Hexagonal VGa2 from first principles

This crystal was derived from VSi2 (P6222) by replacing Si by Ga.

How was it computed?
We optimised the atoms and lattice with plane-wave PBEsol in Quantum ESPRESSO, keeping the symmetry. For comparison we relaxed it with the machine-learned potential MACE-MPA-0.

Computing times, on virtual CPUs of a shared server
Method | k-points | One run
PBEsol (Quantum ESPRESSO) | 8×8×5 | 2.9 min on 8 CPUs
revTPSS (VASP) | 8×8×5 | not given
MACE-MPA-0 | n/a | under 1 s on 1 CPU
One run is the wall time to compute the 9-atom cell from scratch, at fixed geometry with those k-points, plus any analysis of its bands, orbitals and charges, which differs between methods.

A machine-learned potential finds that this structure, once disturbed, distorts and gains at least 16 meV per atom. The density of states is a broadened average over interpolated bands, and can be 20% or more from the value at the Fermi level itself.

Where are the atoms?
Hexagonal, P6222 (No. 180), with a = 4.819 Å, c = 6.529 Å
Ga 6j (0.3538, 0.1769, 0.167)
V 3d (0, 1/2, 0.167)

What does the calculation predict?
Property | PBEsol | MACE-MPA-0
Formation energy (eV/atom) | −0.064 | −0.128
Volume per atom (Å³) | 14.59 | 15.04
Bulk modulus (GPa) | n/a | 123
Density of states at E_F (states/eV per atom) | 0.87 | n/a

It has no band gap in PBEsol, and the states at the Fermi level are mainly V d.

What is known of its stability?
At 0 K, MACE-MPA-0 finds no imaginary vibration in a supercell of 72 atoms.